Relaxed structures: GeSb2Se2Te2

In GeSb2Se2Te2, every Sb atom was replaced by Sc or Bi. Each began in the structure of GeSb2Se2Te2, and the atoms and the lattice relaxed within its symmetry.

GeSb2Se2Te2 (I-4m2), unstable to distortion according to a learned potential, relaxed in r2SCAN (VASP):
{"group": "I-4m2", "cell": {"a": 5.931, "c": 11.329}, "sites": [["Ge", "2a", 0, 0, 0], ["Sb", "2b", 0, 0, 0.5], ["Sb", "2d", 0, 0.5, 0.75], ["Se", "4e", 0, 0, 0.2473], ["Te", "4f", 0, 0.5, 0.0188]]}

GeSb2Se2Te2 (I-4m2), unstable to distortion according to a learned potential, relaxed in PBE (ABINIT):
{"group": "I-4m2", "cell": {"a": 5.973, "c": 11.4}, "sites": [["Ge", "2a", 0, 0, 0], ["Sb", "2b", 0, 0, 0.5], ["Sb", "2d", 0, 0.5, 0.75], ["Se", "4e", 0, 0, 0.2474], ["Te", "4f", 0, 0.5, 0.019]]}

GeSb2Se2Te2 (I-4m2), unstable to distortion according to a learned potential, relaxed in LDA (VASP):
{"group": "I-4m2", "cell": {"a": 5.843, "c": 11.109}, "sites": [["Ge", "2a", 0, 0, 0], ["Sb", "2b", 0, 0, 0.5], ["Sb", "2d", 0, 0.5, 0.75], ["Se", "4e", 0, 0, 0.2459], ["Te", "4f", 0, 0.5, 0.0236]]}

GeSc2Se2Te2 (I-4m2), unstable to distortion according to a learned potential, relaxed in r2SCAN (VASP):
{"group": "I-4m2", "cell": {"a": 5.783, "c": 10.977}, "sites": [["Ge", "2a", 0, 0, 0], ["Sc", "2b", 0, 0, 0.5], ["Sc", "2d", 0, 0.5, 0.75], ["Se", "4e", 0, 0, 0.2557], ["Te", "4f", 0, 0.5, 0.0112]]}

GeSc2Se2Te2 (I-4m2), unstable to distortion according to a learned potential, relaxed in PBE (ABINIT):
{"group": "I-4m2", "cell": {"a": 5.806, "c": 10.99}, "sites": [["Ge", "2a", 0, 0, 0], ["Sc", "2b", 0, 0, 0.5], ["Sc", "2d", 0, 0.5, 0.75], ["Se", "4e", 0, 0, 0.2563], ["Te", "4f", 0, 0.5, 0.012]]}

GeSc2Se2Te2 (I-4m2), unstable to distortion according to a learned potential, relaxed in LDA (VASP):
{"group": "I-4m2", "cell": {"a": 5.662, "c": 10.736}, "sites": [["Ge", "2a", 0, 0, 0], ["Sc", "2b", 0, 0, 0.5], ["Sc", "2d", 0, 0.5, 0.75], ["Se", "4e", 0, 0, 0.2549], ["Te", "4f", 0, 0.5, 0.0147]]}

GeBi2Se2Te2 (I-4m2), unstable to distortion according to a learned potential, relaxed in r2SCAN (VASP):
{"group": "I-4m2", "cell": {"a": 6.05, "c": 11.507}, "sites": [["Bi", "2b", 0, 0, 0.5], ["Bi", "2d", 0, 0.5, 0.75], ["Ge", "2a", 0, 0, 0], ["Se", "4e", 0, 0, 0.2432], ["Te", "4f", 0, 0.5, 0.0217]]}

GeBi2Se2Te2 (I-4m2), unstable to distortion according to a learned potential, relaxed in PBE (ABINIT):
{"group": "I-4m2", "cell": {"a": 6.092, "c": 11.569}, "sites": [["Bi", "2b", 0, 0, 0.5], ["Bi", "2d", 0, 0.5, 0.75], ["Ge", "2a", 0, 0, 0], ["Se", "4e", 0, 0, 0.2432], ["Te", "4f", 0, 0.5, 0.0221]]}

GeBi2Se2Te2 (I-4m2), unstable to distortion according to a learned potential, relaxed in LDA (VASP):
{"group": "I-4m2", "cell": {"a": 5.955, "c": 11.276}, "sites": [["Bi", "2b", 0, 0, 0.5], ["Bi", "2d", 0, 0.5, 0.75], ["Ge", "2a", 0, 0, 0], ["Se", "4e", 0, 0, 0.2417], ["Te", "4f", 0, 0.5, 0.0268]]}
